Computed properties of Ta2WPtSi4 (Pm)

Ta2WPtSi4 was built from Ti2WPtSi4 (Pm; itself made from TiSi by substitution) by replacing Ti by Ta.

VASP relaxed the cell in PBE, with PBE PAW potentials (Si, Ta_pv, W_sv, Pt), a 450 eV cutoff, Gaussian smearing of 0.1 eV. A copy was also relaxed with the machine-learned potential PET-OMat-S.

Computing times, on virtual CPUs of a shared server
Method | k-points | One run
PBE (VASP) | 8×10×6 | 6.1 min on 1 CPU
r2SCAN (VASP) | 8×10×6 | 2 min on 8 CPUs
PET-OMat-S | n/a | under 1 s on 1 CPU
One run is the wall time to compute the 8-atom cell from scratch, at fixed geometry with those k-points, plus any analysis of its bands, orbitals and charges, which differs between methods.

The cell's proportions changed by 27% as it relaxed. A machine-learned potential finds that this structure, once disturbed, distorts and gains at least 11 meV per atom. The density of states is a broadened average over interpolated bands, and can be 20% or more from the value at the Fermi level itself.

Property | Method and value
Formation energy (eV/atom) | PBE gives −0.209, PET-OMat-S gives −0.224
Volume per atom (Å³) | PBE gives 15.17, PET-OMat-S gives 15.14
Bulk modulus (GPa) | PET-OMat-S gives 195
Density of states at E_F (states/eV per atom) | PBE gives 0.59

It has no band gap in PBE.

At 0 K, PET-OMat-S finds it unstable, with imaginary vibration in a supercell of 64 atoms (down to 42i cm⁻¹).

The crystal is monoclinic (Pm). Its primitive cell in JSON:
{"lattice_angstrom": [[4.7318, 0.0, -0.3613], [0.0, 4.1821, 0.0], [-0.5209, 0.0, 6.1742]], "species": ["Si", "Si", "Si", "Si", "Ta", "Ta", "W", "Pt"], "fractional": [[0.7093, 0.5, 0.511], [0.2524, 0.0, 0.4764], [0.3464, 0.0, 0.9629], [0.6734, 0.5, 0.0451], [0.8244, 0.0, 0.786], [0.1935, 0.5, 0.1989], [0.7117, 0.0, 0.2999], [0.2889, 0.5, 0.7199]]}